Relaxed structures: AgGaSe2

In AgGaSe2, a fraction x of the Ga atoms was replaced by Al. Every composition used one cell of 8 atoms with 2 of these sites, and the atoms and the lattice relaxed.

Ag2AlGaSe4 (I-4), relaxed in PBEsol (VASP):
{"group": "I-4", "cell": {"a": 5.914, "c": 11.065}, "sites": [["Ag", "2a", 0, 0, 0], ["Ag", "2c", 0, 0.5, 0.25], ["Al", "2d", 0, 0.5, 0.75], ["Ga", "2b", 0, 0, 0.5], ["Se", "8g", 0.2227, 0.7491, 0.6259]]}
